Hexagonal Y10FeCd3 from first principles

The starting structure is that of Y10NiCd3 (P63/mmc), with Ni replaced by Fe.

VASP relaxed the atoms and the lattice in PBE, with PBE PAW potentials (Fe_pv, Y_sv, Cd), a 520 eV cutoff, Gaussian smearing of 0.1 eV and 3×3×3 k-points along the computed cell's own vectors. The spins are collinear and spin–orbit coupling is left out, so no moment has an orbital part. An atom's moment is the part within a sphere round it, so the atoms' moments needn't add up to the cell's.

Computing times, on virtual CPUs of a shared Intel Xeon server
Method | k-points | Work | Runs | Total CPU time
PBE (VASP) | 3×3×3 | 1 cell of 28 atoms, relaxed | 3 | 5.5 h
A total includes any relaxation, mostly from another method's geometry, and further runs for band edges, spin states, other properties or references, whose cells and meshes can differ.

The PBE formation energy is against the pure elements, each relaxed by the same method, and has no fitted corrections. In a test on known compounds, such values lay typically 0.05 eV per atom from measured enthalpies, and over 0.18 in one case of ten. It doesn't show whether the crystal is stable against other compounds.

The crystal is hexagonal (P63/mmc). Its 28-atom cell in JSON:
{"lattice_angstrom": [[9.61, 0.0, 0.0], [-4.805, 8.3225, 0.0], [0.0, 0.0, 9.7863]], "species": ["Fe", "Fe", "Y", "Y", "Y", "Y", "Y", "Y", "Y", "Y", "Y", "Y", "Y", "Y", "Y", "Y", "Y", "Y", "Y", "Y", "Y", "Y", "Cd", "Cd", "Cd", "Cd", "Cd", "Cd"], "fractional": [[0.6667, 0.3333, 0.75], [0.3333, 0.6667, 0.25], [0.0, 0.0, 0.0], [0.0, 0.0, 0.5], [0.4582, 0.9165, 0.75], [0.0835, 0.5418, 0.75], [0.4582, 0.5418, 0.75], [0.5418, 0.0835, 0.25], [0.9165, 0.4582, 0.25], [0.5418, 0.4582, 0.25], [0.7882, 0.5763, 0.9361], [0.4237, 0.2118, 0.9361], [0.7882, 0.2118, 0.9361], [0.2118, 0.4237, 0.0639], [0.5763, 0.7882, 0.0639], [0.2118, 0.7882, 0.0639], [0.2118, 0.4237, 0.4361], [0.5763, 0.7882, 0.4361], [0.2118, 0.7882, 0.4361], [0.7882, 0.5763, 0.5639], [0.4237, 0.2118, 0.5639], [0.7882, 0.2118, 0.5639], [0.1148, 0.2296, 0.75], [0.7704, 0.8852, 0.75], [0.1148, 0.8852, 0.75], [0.8852, 0.7704, 0.25], [0.2296, 0.1148, 0.25], [0.8852, 0.1148, 0.25]]}

Spin moments in μB, in the same order of atoms:
PBE: 0.00 0.00 0.00 0.00 0.00 0.00 0.00 0.00 0.00 0.00 0.00 0.00 0.00 0.00 0.00 0.00 0.00 0.00 0.00 0.00 0.00 0.00 0.00 0.00 0.00 0.00 0.00 0.00

Net spin moment of the 28-atom cell: PBE gives 0.00 μB
Formation energy: PBE gives −0.196 eV/atom
Volume: PBE gives 27.95 Å³ per atom

In PBE the state given has no atom with a moment of 0.1 μB or more, and no gap or one of under 0.1 eV. Its spins started with sizes of 3 μB on Fe. The crystal was first relaxed from a start with parallel spins, and one other pattern of signs was then tried at that geometry. That ended with much the same moments as the first. An order that wasn't tried may lie lower. The relaxation kept the symmetry of the atoms and their starting spins. Any distortions of under 0.02 Å were then averaged out.